Ti2TaVO8 (Imm2)

The starting structure is that of TiTaO4 (I4_1md), with 1/2 of the Ta replaced by V in one ordered arrangement.

Our DFT code relaxed the cell in PBEsol, with our DFT code's soft PAW datasets, plane waves to 420 eV, Gaussian smearing of 0.1 eV. That geometry also served for LDA+U (VASP; U = 3 eV on Ti d, U = 3.25 eV on V d).

Computing times, on virtual CPUs of a shared AMD EPYC server
Method | k-points | One run
PBEsol (our DFT code) | 8×8×8 | 2.6 min on 1 CPU
LDA+U (VASP) | 8×8×8 | not given
r2SCAN (our DFT code) | 8×8×8 | 98 s on 2 CPUs
TASK (VASP) | 8×8×8 | not given
HSE06 (our DFT code) | 8×8×8 | 2 min on 16 CPUs
HSE06 (VASP) | 4×4×4 | not given
One run is the wall time to compute the 12-atom cell from scratch, at fixed geometry with those k-points, plus any analysis of its bands, orbitals and charges, which differs between methods.

PBEsol often misses the gap of magnetic compounds like this one. Bulk Ti2TaVO8 was computed with parallel spins. At its relaxed geometry under PBEsol, the lower of two antiparallel starts ends about 55 meV per magnetic atom higher, and no other order was tried.

The crystal is orthorhombic (Imm2). Its primitive cell in POSCAR format:
Ti2TaVO8
1.0
-3.2611 3.2816 2.9656
3.2611 -3.2816 2.9656
3.2611 3.2816 -2.9656
O Ti V Ta
8 2 1 1
Direct
0.4494 0.7523 0.697
0.9467 0.2486 0.6981
0.5011 0.3041 0.8029
0.9998 0.8043 0.8045
0.9998 0.1953 0.1955
0.5011 0.6982 0.1971
0.5504 0.2486 0.3019
0.0553 0.7523 0.303
0.7421 0.7421 0
0.5022 0.0022 0.5
0.2524 0.2524 0
0.9998 0.4998 0.5

Property | PBEsol | LDA+U
Formation energy (eV/atom) | −2.880 | n/a
Spin moment per atom (μB) | 0.17 | 0.17
Volume per atom (Å³) | 10.58 | n/a
Bulk modulus (GPa) | 231 | n/a

It has no band gap in PBEsol, and the states at the Fermi level are mainly V d. r2SCAN in our DFT code disagrees on the band gap, giving 0.32 eV. PBEsol+DMFT in the program w2dynamics has no result, as its self-consistent loop didn't settle.

At 0 K, PBEsol finds no imaginary vibration at the zone centre, though r2SCAN in our DFT code finds it unstable, with imaginary vibration at the zone centre (down to 50i cm⁻¹).